Relaxed structures: BaPdTe

In BaPdTe, a fraction x of the Te atoms was replaced by Se. Every composition used one cell of 12 atoms with 4 of these sites, and the atoms and the lattice relaxed.

BaPdTe (Cmcm), relaxed in r2SCAN (our DFT code):
{"group": "Cmcm", "cell": {"a": 4.727, "b": 8.185, "c": 9.127}, "sites": [["Ba", "4a", 0, 0, 0], ["Pd", "4c", 0, 0.3332, 0.25], ["Te", "4c", 0, 0.3334, 0.75]]}

BaPdTe (Cmcm), relaxed in PBEsol (our DFT code):
{"group": "Cmcm", "cell": {"a": 4.655, "b": 8.058, "c": 8.999}, "sites": [["Ba", "4a", 0, 0, 0], ["Pd", "4c", 0, 0.333, 0.25], ["Te", "4c", 0, 0.3335, 0.75]]}

BaPdTe (Cmcm), relaxed in GAM (VASP):
{"group": "Cmcm", "cell": {"a": 4.872, "b": 8.437, "c": 9.256}, "sites": [["Ba", "4a", 0, 0, 0], ["Pd", "4c", 0, 0.3333, 0.25], ["Te", "4c", 0, "1/3", 0.75]]}

BaPdTe (started in Cmcm), relaxed in PBE0 (our DFT code):
{"group": "P6_3/mmc", "cell": {"a": 4.726, "c": 9.088}, "sites": [["Ba", "2a", 0, 0, 0], ["Pd", "2c", "1/3", "2/3", 0.25], ["Te", "2d", "1/3", "2/3", 0.75]]}

BaPdTe (Cmcm), relaxed in HSE06 (our DFT code):
{"group": "Cmcm", "cell": {"a": 4.724, "b": 8.182, "c": 9.095}, "sites": [["Ba", "4a", 0, 0, 0], ["Pd", "4c", 0, 0.3332, 0.25], ["Te", "4c", 0, 0.3334, 0.75]]}

Ba4Pd4Te3Se (Imm2), relaxed in PBEsol (our DFT code):
{"group": "Imm2", "cell": {"a": 4.608, "b": 17.774, "c": 7.984}, "sites": [["Ba", "4d", 0, 0.1209, 0.0084], ["Ba", "4d", 0, 0.3764, 0.9911], ["Pd", "2a", 0, 0, 0.3263], ["Pd", "2b", 0, 0.5, 0.3423], ["Pd", "4d", 0, 0.2486, 0.6664], ["Se", "2b", 0, 0.5, 0.6673], ["Te", "2a", 0, 0, 0.6663], ["Te", "4d", 0, 0.2536, 0.3332]]}

Ba4Pd4Te3Se (Imm2), relaxed in GAM (VASP):
{"group": "Imm2", "cell": {"a": 4.83, "b": 18.289, "c": 8.367}, "sites": [["Ba", "4d", 0, 0.1211, 0.0079], ["Ba", "4d", 0, 0.3762, 0.9918], ["Pd", "2a", 0, 0, 0.3338], ["Pd", "2b", 0, 0.5, 0.3348], ["Pd", "4d", 0, 0.2495, 0.6664], ["Se", "2b", 0, 0.5, 0.6659], ["Te", "2a", 0, 0, 0.6672], ["Te", "4d", 0, 0.2525, 0.3331]]}

Ba4Pd4Te3Se (Imm2), relaxed in HSE06 (our DFT code):
{"group": "Imm2", "cell": {"a": 4.678, "b": 17.963, "c": 8.105}, "sites": [["Ba", "4d", 0, 0.1211, 0.9923], ["Ba", "4d", 0, 0.3762, 0.0082], ["Pd", "2a", 0, 0, 0.6723], ["Pd", "2b", 0, 0.5, 0.6592], ["Pd", "4d", 0, 0.2489, 0.3336], ["Se", "2b", 0, 0.5, 0.3329], ["Te", "2a", 0, 0, 0.3337], ["Te", "4d", 0, 0.2529, 0.6668]]}

Ba2Pd2TeSe (C2/m), relaxed in PBEsol (our DFT code):
{"group": "C2/m", "cell": {"a": 19.257, "b": 4.555, "c": 7.903, "beta": 114.19}, "sites": [["Ba", "2a", 0, 0, 0], ["Ba", "2d", 0, 0.5, 0.5], ["Ba", "4i", 0.2473, 0.5, 0.731], ["Pd", "4i", 0.1233, 0.5, 0.2973], ["Pd", "4i", 0.1264, 0, 0.7829], ["Se", "4i", 0.1223, 0, 0.4543], ["Te", "4i", 0.1285, 0.5, 0.9623]]}

Ba2Pd2TeSe (C2/m), relaxed in GAM (VASP):
{"group": "C2/m", "cell": {"a": 19.875, "b": 4.783, "c": 8.294, "beta": 114.62}, "sites": [["Ba", "2a", 0, 0, 0], ["Ba", "2d", 0, 0.5, 0.5], ["Ba", "4i", 0.2472, 0.5, 0.732], ["Pd", "4i", 0.1241, 0.5, 0.2913], ["Pd", "4i", 0.1255, 0, 0.7888], ["Se", "4i", 0.1234, 0, 0.4571], ["Te", "4i", 0.1276, 0.5, 0.9604]]}

Ba2Pd2TeSe (C2/m), relaxed in PBE0 (our DFT code):
{"group": "C2/m", "cell": {"a": 19.464, "b": 4.628, "c": 8.026, "beta": 114.32}, "sites": [["Ba", "2a", 0, 0, 0], ["Ba", "2d", 0, 0.5, 0.5], ["Ba", "4i", 0.2473, 0.5, 0.7321], ["Pd", "4i", 0.1237, 0.5, 0.2964], ["Pd", "4i", 0.1261, 0, 0.784], ["Se", "4i", 0.1229, 0, 0.455], ["Te", "4i", 0.1279, 0.5, 0.9615]]}

Ba2Pd2TeSe (C2/m), relaxed in HSE06 (our DFT code):
{"group": "C2/m", "cell": {"a": 19.474, "b": 4.626, "c": 8.021, "beta": 114.3}, "sites": [["Ba", "2a", 0, 0, 0], ["Ba", "2d", 0, 0.5, 0.5], ["Ba", "4i", 0.2473, 0.5, 0.7321], ["Pd", "4i", 0.1237, 0.5, 0.2965], ["Pd", "4i", 0.1261, 0, 0.7841], ["Se", "4i", 0.1229, 0, 0.4552], ["Te", "4i", 0.1279, 0.5, 0.9616]]}

Ba4Pd4TeSe3 (Imm2), relaxed in PBEsol (our DFT code):
{"group": "Imm2", "cell": {"a": 4.508, "b": 17.378, "c": 7.813}, "sites": [["Ba", "4d", 0, 0.1266, 0.0073], ["Ba", "4d", 0, 0.3708, 0.992], ["Pd", "2a", 0, 0, 0.3246], ["Pd", "2b", 0, 0.5, 0.3436], ["Pd", "4d", 0, 0.2484, 0.6665], ["Se", "2b", 0, 0.5, 0.6682], ["Se", "4d", 0, 0.2527, 0.3332], ["Te", "2a", 0, 0, 0.6656]]}

Ba4Pd4TeSe3 (Imm2), relaxed in GAM (VASP):
{"group": "Imm2", "cell": {"a": 4.735, "b": 17.87, "c": 8.208}, "sites": [["Ba", "4d", 0, 0.1262, 0.0071], ["Ba", "4d", 0, 0.371, 0.9926], ["Pd", "2a", 0, 0, 0.331], ["Pd", "2b", 0, 0.5, 0.3376], ["Pd", "4d", 0, 0.2491, 0.6664], ["Se", "2b", 0, 0.5, 0.6665], ["Se", "4d", 0, 0.2518, 0.3331], ["Te", "2a", 0, 0, 0.6666]]}

Ba4Pd4TeSe3 (Imm2), relaxed in HSE06 (our DFT code):
{"group": "Imm2", "cell": {"a": 4.578, "b": 17.54, "c": 7.933}, "sites": [["Ba", "4d", 0, 0.1264, 0.007], ["Ba", "4d", 0, 0.371, 0.9925], ["Pd", "2a", 0, 0, 0.3258], ["Pd", "2b", 0, 0.5, 0.3424], ["Pd", "4d", 0, 0.2487, 0.6664], ["Se", "2b", 0, 0.5, 0.6679], ["Se", "4d", 0, 0.2521, 0.3332], ["Te", "2a", 0, 0, 0.6658]]}

BaPdSe (Cmcm), relaxed in r2SCAN (our DFT code):
{"group": "Cmcm", "cell": {"a": 4.529, "b": 7.841, "c": 8.691}, "sites": [["Ba", "4a", 0, 0, 0], ["Pd", "4c", 0, 0.3331, 0.25], ["Se", "4c", 0, 0.3334, 0.75]]}

BaPdSe (Cmcm), relaxed in PBEsol (our DFT code):
{"group": "Cmcm", "cell": {"a": 4.458, "b": 7.715, "c": 8.594}, "sites": [["Ba", "4a", 0, 0, 0], ["Pd", "4c", 0, 0.3329, 0.25], ["Se", "4c", 0, 0.3334, 0.75]]}

BaPdSe (Cmcm), relaxed in GAM (VASP):
{"group": "Cmcm", "cell": {"a": 4.687, "b": 8.116, "c": 8.832}, "sites": [["Ba", "4a", 0, 0, 0], ["Pd", "4c", 0, 0.333, 0.25], ["Se", "4c", 0, 0.3334, 0.75]]}

BaPdSe (Cmcm), relaxed in HSE06 (our DFT code):
{"group": "Cmcm", "cell": {"a": 4.526, "b": 7.838, "c": 8.666}, "sites": [["Ba", "4a", 0, 0, 0], ["Pd", "4c", 0, 0.3332, 0.25], ["Se", "4c", 0, 0.3334, 0.75]]}
